Crystal record: Y3IrO7 (C2221)

The starting structure is a calculated one from the Alexandria database (agm005967316).

VASP relaxed the cell in PBEsol, with PBE PAW potentials (O, Y_sv, Ir), a 520 eV cutoff, Gaussian smearing of 0.1 eV. That geometry also served for r2SCAN (VASP) and mBEEF (VASP). A copy was also relaxed with the machine-learned potential SevenNet-l3i5.

Computing times, on virtual CPUs of a shared Intel Xeon server
Method | k-points | One run
PBEsol (VASP) | 6×6×5 | 4.7 min on 16 CPUs
r2SCAN (VASP) | 6×6×5 | 6.4 min on 16 CPUs
mBEEF (VASP) | 6×6×5 | 6.3 min on 16 CPUs
HSE06 (VASP) | 3×3×3 | 70 min on 16 CPUs
SevenNet-l3i5 | n/a | 1.3 s on 1 CPU
One run is the wall time to compute the 22-atom cell from scratch, at fixed geometry with those k-points, plus any analysis of its bands, orbitals and charges, which differs between methods.

PBEsol often misses the gap of magnetic compounds like this one. mBEEF is a meta-GGA that was fitted to molecules, solids and adsorption together. The density of states is a broadened average over interpolated bands, and can be 20% or more from the value at the Fermi level itself. Bulk Y3IrO7 was computed with parallel spins. At its relaxed geometry under PBEsol, one antiparallel start ends about 20 meV per magnetic atom lower, so the moment, gap and stability given are not the ground state's.

data_Y3IrO7
_symmetry_space_group_name_H-M 'C2221'
_symmetry_Int_Tables_number 20
_cell_length_a 7.37
_cell_length_b 10.395
_cell_length_c 7.329
_cell_angle_alpha 90
_cell_angle_beta 90
_cell_angle_gamma 90
loop_
_atom_site_label
_atom_site_fract_x
_atom_site_fract_y
_atom_site_fract_z
O1 0 0.1313 0.75
O2 0 0.4269 0.25
O3 0 0.136 0.25
O4 0.3029 0.1242 0.029
O5 0.2012 0.6232 0.0267
Y1 0.9927 0 0
Y2 0.2337 0.2667 0.2513
Ir1 0.5002 0 0

Formation energy (eV/atom): PBEsol gives −2.790, SevenNet-l3i5 gives −2.655
Spin moment per atom (μB): PBEsol gives 0.17, r2SCAN gives 0.18, mBEEF gives 0.18
Volume per atom (Å³): PBEsol gives 12.76, SevenNet-l3i5 gives 13.37
Bulk modulus (GPa): SevenNet-l3i5 gives 141
Density of states within 0.4 eV of E_F (states/eV per atom): PBEsol gives 0.37, r2SCAN gives 0.18, mBEEF gives 0.22

It has no band gap in PBEsol, and the states at the Fermi level are mainly Ir d and O p.

At 0 K, SevenNet-l3i5 finds no imaginary vibration at the zone centre.